Relaxed structures: Zr3C2N

Films of Zr3C2N with (10-10) faces were cut to different thicknesses. Each has the bulk's composition, and bare surfaces. Indices refer to the conventional cell of the ordered crystal (P-31m). On the hexagonal axes of the simpler crystal in which C and N aren't told apart, (10-10) is of the type {11-20}. The in-plane lattice was held at the bulk's, and all atoms relaxed.

The (10-10) surface of Zr3C2N (P-31m), 4.9 Å film, relaxed in PBEsol:
12
Lattice="5.6192 0 0 0 5.4494 0 0 0 16.292" pbc="T T F"
C 0 0 6.62
Zr 4.038 1.416 6.577
Zr 1.581 4.033 6.577
N 0 2.725 6.72
C 2.81 0 8.146
Zr 1.01 1.315 8.146
C 2.81 2.725 8.146
Zr 4.609 4.135 8.146
N 0 2.725 9.572
C 0 0 9.672
Zr 4.038 1.416 9.715
Zr 1.581 4.033 9.715

The (10-10) surface of Zr3C2N (P-31m), 9.7 Å film, relaxed in PBEsol:
24
Lattice="5.6192 0 0 0 5.4494 0 0 0 21.1584" pbc="T T F"
Zr 4.029 1.401 6.561
Zr 1.591 4.048 6.561
C 0 0 6.668
N 0 2.725 6.787
C 2.81 0 8.041
C 2.81 2.725 8.044
Zr 0.966 1.333 8.162
Zr 4.653 4.116 8.162
C 0 0 9.809
Zr 3.782 1.364 9.77
N 0 2.725 9.824
Zr 1.837 4.086 9.77
C 2.81 0 11.35
N 2.81 2.725 11.334
Zr 0.973 1.364 11.389
Zr 4.646 4.086 11.389
Zr 3.776 1.333 12.996
Zr 1.844 4.116 12.996
C 0 0 13.118
C 0 2.725 13.115
N 2.81 2.725 14.371
C 2.81 0 14.491
Zr 1.219 1.401 14.597
Zr 4.4 4.048 14.597

The (10-10) surface of Zr3C2N (P-31m), 14.6 Å film, relaxed in PBEsol:
36
Lattice="5.6192 0 0 0 5.4494 0 0 0 26.0248" pbc="T T F"
Zr 4.026 1.401 6.561
Zr 1.593 4.048 6.561
C 0 0 6.661
N 0 2.725 6.777
C 2.81 2.725 8.049
C 2.81 0 8.05
Zr 0.963 1.334 8.156
Zr 4.656 4.115 8.156
C 0 0 9.791
Zr 3.78 1.363 9.777
N 0 2.725 9.811
Zr 1.839 4.086 9.777
C 2.81 0 11.377
Zr 0.953 1.357 11.371
N 2.81 2.725 11.385
Zr 4.666 4.092 11.371
C 0 0 13.012
Zr 3.72 1.353 13.012
C 0 2.725 13.012
Zr 1.9 4.096 13.012
C 2.81 0 14.647
N 2.81 2.725 14.64
Zr 0.953 1.357 14.654
Zr 4.666 4.092 14.654
C 0 0 16.234
Zr 3.78 1.363 16.248
N 0 2.725 16.214
Zr 1.839 4.086 16.248
Zr 0.963 1.334 17.869
Zr 4.656 4.115 17.869
C 2.81 0 17.974
C 2.81 2.725 17.975
N 0 2.725 19.248
C 0 0 19.364
Zr 4.026 1.401 19.464
Zr 1.593 4.048 19.464
